Relaxed structures: KNbO3

In KNbO3, one K atom in 7 was replaced by Sc, Y or Lu. All runs used one cell of 35 atoms, in which the atoms and the lattice relaxed.

Sc substituting for K in KNbO3 (R3m), 1 in 7, relaxed in r2SCAN (doubtful: the result may have an error that comes from the set-up or the analysis):
35
Lattice="-0.0095 0.002 6.9515 5.6551 6.546 2.3114 -2.8445 8.1971 -2.3109" pbc="T T T"
O 0.001 4.915 0.035
O 1.506 12.487 0.042
O -1.408 7.39 0.095
O 1.453 7.362 0.084
K -0.017 9.846 0.062
Nb 0.002 3.292 1.145
Nb 2.748 8.237 1.234
O 0.012 1.67 2.414
O -1.42 4.146 2.376
O 1.455 4.132 2.356
K -0.018 6.555 2.374
O 3.061 6.55 2.359
O 1.42 8.97 2.4
O 4.271 8.996 2.392
O 0.004 11.468 2.352
K 2.808 11.485 2.369
O -1.44 8.994 2.457
Nb 0.028 0.043 3.406
Nb 2.76 4.853 3.583
Nb -0.07 9.784 3.588
K -0.016 3.263 4.689
O -1.432 5.812 4.702
O 1.422 5.751 4.659
O 4.276 5.755 4.706
O 0.007 8.222 4.743
K 2.83 8.173 4.691
O 1.415 10.686 4.714
O 2.783 13.215 4.838
Nb -0.036 6.56 5.836
Nb 2.851 11.399 5.804
K 2.751 4.873 6.94
O 1.413 2.46 7.018
O 2.828 9.844 7.025
O 4.328 7.295 7.163
Sc 5.036 6.181 8.752

Sc substituting for K in KNbO3 (R3m), 1 in 7, relaxed in PBEsol (doubtful: the result may have an error that comes from the set-up or the analysis):
35
Lattice="-0.0147 -0.0016 6.9258 5.6276 6.5202 2.2952 -2.8358 8.1726 -2.3045" pbc="T T T"
O -0.003 4.899 0.03
O 1.49 12.44 0.031
O 1.438 7.333 0.074
O -1.409 7.363 0.088
K -0.019 9.815 0.056
Nb -2.802 8.218 1.103
Nb 0.01 3.285 1.152
Nb 2.746 8.213 1.23
O 1.441 4.113 2.341
O 3.038 6.518 2.342
O -0.005 11.422 2.337
O 0.003 1.665 2.399
O -1.416 4.131 2.362
K -0.02 6.535 2.365
O 1.404 8.939 2.386
O -1.446 8.961 2.434
O 4.24 8.962 2.37
K 2.795 11.446 2.356
Nb 2.758 4.843 3.572
Nb -0.064 9.76 3.572
O 1.407 5.729 4.638
K -0.015 3.253 4.675
O 4.243 5.725 4.682
O -1.436 5.783 4.676
K 2.813 8.145 4.67
O -0.004 8.188 4.717
O 1.394 10.644 4.685
O 2.753 13.166 4.805
Nb -0.032 6.542 5.82
Nb 2.839 11.366 5.785
K 2.728 4.85 6.91
O 1.4 2.447 6.987
O 2.803 9.804 6.988
O 4.294 7.263 7.126
Sc 4.999 6.15 8.709

Y substituting for K in KNbO3 (R3m), 1 in 7, relaxed in r2SCAN:
35
Lattice="0.0034 -0.0049 6.9392 5.663 6.5302 2.3113 -2.8332 8.1674 -2.3202" pbc="T T T"
O -0.002 4.864 0.037
O -1.435 7.318 0.087
O 1.422 7.337 0.063
K -0.027 9.801 0.068
O 1.43 12.243 0.109
Nb -0.029 3.333 1.239
Nb 2.767 8.175 1.192
O -0.009 1.565 2.322
O 1.416 4.078 2.348
K -0.014 6.541 2.368
O 2.992 6.507 2.368
O 4.315 8.843 2.375
O 1.405 8.95 2.404
K 2.825 11.423 2.387
O -1.506 8.95 2.481
Nb 2.833 14.674 3.443
Nb 2.825 4.894 3.528
Nb 0.03 9.832 3.543
O 1.4 5.745 4.648
O 2.795 3.249 4.709
K -0.012 3.299 4.652
O -1.445 5.729 4.707
O 4.25 5.691 4.714
O -0.143 8.158 4.708
K 2.826 8.167 4.692
O 1.375 10.625 4.707
O 4.224 10.619 4.668
O 2.801 13.155 4.838
Nb -0.003 6.517 5.804
Nb 2.811 11.456 5.887
Y -0.032 0.353 6.663
O 1.309 2.295 6.995
K 2.819 4.899 6.997
O 2.831 9.782 7.022
O 4.321 7.339 7.102

Y substituting for K in KNbO3 (R3m), 1 in 7, relaxed in PBEsol:
35
Lattice="0.0037 -0.0044 6.9192 5.6452 6.5085 2.3052 -2.8258 8.1412 -2.3131" pbc="T T T"
O 0 4.849 0.035
O -1.427 7.292 0.091
O 1.416 7.31 0.063
K -0.027 9.768 0.067
O 1.422 12.197 0.113
Nb -0.028 3.315 1.238
Nb 2.76 8.145 1.192
O -0.01 1.564 2.316
O 1.412 4.066 2.341
K -0.016 6.517 2.364
O 2.99 6.487 2.358
O 4.299 8.815 2.367
O 1.4 8.92 2.397
K 2.814 11.384 2.379
O -1.502 8.925 2.473
Nb 2.822 14.624 3.439
Nb 2.818 4.874 3.522
Nb 0.026 9.794 3.535
K -0.012 3.294 4.637
O 1.397 5.729 4.632
O 2.783 3.24 4.695
O -1.439 5.706 4.695
O 4.235 5.669 4.705
O -0.141 8.134 4.693
K 2.817 8.139 4.679
O 1.37 10.594 4.694
O 4.207 10.587 4.655
O 2.789 13.12 4.829
Nb -0.005 6.492 5.793
Nb 2.801 11.416 5.872
Y -0.036 0.367 6.629
O 1.301 2.287 6.974
K 2.811 4.883 6.979
O 2.822 9.75 7
O 4.31 7.322 7.077

Lu substituting for K in KNbO3 (R3m), 1 in 7, relaxed in r2SCAN (doubtful: the result may have an error that comes from the set-up or the analysis):
35
Lattice="-0.0089 -0.0038 6.9446 5.6649 6.5421 2.3042 -2.8203 8.1713 -2.3157" pbc="T T T"
O -0.013 4.899 0.022
O -1.474 7.389 0.012
O 1.427 7.367 0.025
K 0 9.797 0.05
O 1.459 12.358 0.072
Nb -0.012 3.258 1.204
Nb 2.877 8.164 1.257
O 1.433 4.073 2.325
K 0.04 6.514 2.316
O -0.049 1.642 2.412
O -1.424 4.124 2.394
O 2.824 6.551 2.388
O 1.39 8.995 2.384
O 4.2 8.996 2.424
K 2.841 11.461 2.367
O -1.459 8.912 2.467
Nb 2.809 4.906 3.468
Nb 0.041 9.855 3.486
Lu -2.408 7.976 4.25
K -0.003 3.263 4.68
O 2.789 3.258 4.688
O 1.358 5.726 4.656
O 4.198 5.741 4.722
O -1.523 5.901 4.678
O -0.181 8.166 4.672
K 2.812 8.171 4.691
O 1.38 10.641 4.709
O 2.848 13.172 4.797
Nb 5.623 6.538 5.727
Nb 0.068 6.511 5.864
Nb 2.838 11.381 5.852
O 1.276 2.299 6.991
K 2.834 4.903 6.992
O 2.856 9.83 7.01
O 4.336 7.328 7.167

Lu substituting for K in KNbO3 (R3m), 1 in 7, relaxed in PBEsol (doubtful: the result may have an error that comes from the set-up or the analysis):
35
Lattice="-0.0077 -0.0048 6.9235 5.6496 6.5215 2.2971 -2.8086 8.1425 -2.3103" pbc="T T T"
O -0.01 4.878 0.02
O 1.432 7.342 0.023
O -1.458 7.359 0.013
K 0.002 9.765 0.05
O 1.457 12.305 0.069
Nb -0.018 3.25 1.206
Nb 2.862 8.14 1.252
O 1.431 4.056 2.314
K 0.045 6.489 2.309
O -0.047 1.637 2.404
O -1.413 4.11 2.385
O 2.818 6.528 2.379
O -1.443 8.875 2.449
O 1.393 8.963 2.372
O 4.19 8.968 2.418
K 2.834 11.422 2.359
Nb 2.797 4.892 3.467
Nb 0.04 9.821 3.481
Lu -2.393 7.957 4.229
O 1.357 5.705 4.637
K -0.003 3.252 4.666
O 2.78 3.252 4.673
O 4.187 5.718 4.706
O -1.513 5.884 4.663
O -0.168 8.139 4.656
K 2.806 8.145 4.674
O 1.382 10.604 4.692
O 2.845 13.123 4.778
Nb 5.606 6.519 5.719
Nb 0.06 6.493 5.848
Nb 2.825 11.352 5.838
O 1.273 2.281 6.963
K 2.824 4.89 6.973
O 2.855 9.791 6.988
O 4.336 7.301 7.146
